Relaxed structures: Ca2ZnO2Cl2

Hydrostatic pressure was applied to Ca2ZnO2Cl2. The atoms and the lattice relaxed at each pressure.

Ca2ZnO2Cl2 (I4/mmm), unstable to distortion according to a learned potential, relaxed in r2SCAN (VASP):
{"group": "I4/mmm", "cell": {"a": 3.966, "c": 14.629}, "sites": [["Ca", "4e", 0, 0, 0.396], ["Cl", "4e", 0, 0, 0.1827], ["O", "4c", 0, 0.5, 0], ["Zn", "2a", 0, 0, 0]]}

Ca2ZnO2Cl2 (I4/mmm), unstable to distortion according to a learned potential, relaxed in PBEsol+D3 (SIESTA):
{"group": "I4/mmm", "cell": {"a": 3.931, "c": 14.136}, "sites": [["Ca", "4e", 0, 0, 0.394], ["Cl", "4e", 0, 0, 0.1854], ["O", "4c", 0, 0.5, 0], ["Zn", "2a", 0, 0, 0]]}

Ca2ZnO2Cl2 (I4/mmm), at 5 GPa, relaxed in PBEsol (VASP):
{"group": "I4/mmm", "cell": {"a": 3.9, "c": 13.906}, "sites": [["Ca", "4e", 0, 0, 0.3929], ["Cl", "4e", 0, 0, 0.1864], ["O", "4c", 0, 0.5, 0], ["Zn", "2a", 0, 0, 0]]}

Ca2ZnO2Cl2 (I4/mmm), at 5 GPa, relaxed in r2SCAN (VASP):
{"group": "I4/mmm", "cell": {"a": 3.917, "c": 14.078}, "sites": [["Ca", "4e", 0, 0, 0.3933], ["Cl", "4e", 0, 0, 0.1856], ["O", "4c", 0, 0.5, 0], ["Zn", "2a", 0, 0, 0]]}

Ca2ZnO2Cl2 (I4/mmm), at 5 GPa, relaxed in PBEsol+D3 (SIESTA):
{"group": "I4/mmm", "cell": {"a": 3.879, "c": 13.771}, "sites": [["Ca", "4e", 0, 0, 0.3926], ["Cl", "4e", 0, 0, 0.1868], ["O", "4c", 0, 0.5, 0], ["Zn", "2a", 0, 0, 0]]}

Ca2ZnO2Cl2 (I4/mmm), at 10 GPa, relaxed in PBEsol (VASP):
{"group": "I4/mmm", "cell": {"a": 3.854, "c": 13.604}, "sites": [["Ca", "4e", 0, 0, 0.3918], ["Cl", "4e", 0, 0, 0.1874], ["O", "4c", 0, 0.5, 0], ["Zn", "2a", 0, 0, 0]]}

Ca2ZnO2Cl2 (I4/mmm), at 10 GPa, relaxed in r2SCAN (VASP):
{"group": "I4/mmm", "cell": {"a": 3.873, "c": 13.76}, "sites": [["Ca", "4e", 0, 0, 0.3921], ["Cl", "4e", 0, 0, 0.1866], ["O", "4c", 0, 0.5, 0], ["Zn", "2a", 0, 0, 0]]}

Ca2ZnO2Cl2 (I4/mmm), at 10 GPa, relaxed in PBEsol+D3 (SIESTA):
{"group": "I4/mmm", "cell": {"a": 3.835, "c": 13.509}, "sites": [["Ca", "4e", 0, 0, 0.3917], ["Cl", "4e", 0, 0, 0.1874], ["O", "4c", 0, 0.5, 0], ["Zn", "2a", 0, 0, 0]]}

Ca2ZnO2Cl2 (I4/mmm), at 15 GPa, relaxed in PBEsol (VASP):
{"group": "I4/mmm", "cell": {"a": 3.815, "c": 13.378}, "sites": [["Ca", "4e", 0, 0, 0.3911], ["Cl", "4e", 0, 0, 0.1878], ["O", "4c", 0, 0.5, 0], ["Zn", "2a", 0, 0, 0]]}

Ca2ZnO2Cl2 (I4/mmm), at 15 GPa, relaxed in r2SCAN (VASP):
{"group": "I4/mmm", "cell": {"a": 3.835, "c": 13.524}, "sites": [["Ca", "4e", 0, 0, 0.3913], ["Cl", "4e", 0, 0, 0.1871], ["O", "4c", 0, 0.5, 0], ["Zn", "2a", 0, 0, 0]]}

Ca2ZnO2Cl2 (I4/mmm), at 15 GPa, relaxed in PBEsol+D3 (SIESTA):
{"group": "I4/mmm", "cell": {"a": 3.797, "c": 13.308}, "sites": [["Ca", "4e", 0, 0, 0.3911], ["Cl", "4e", 0, 0, 0.1879], ["O", "4c", 0, 0.5, 0], ["Zn", "2a", 0, 0, 0]]}
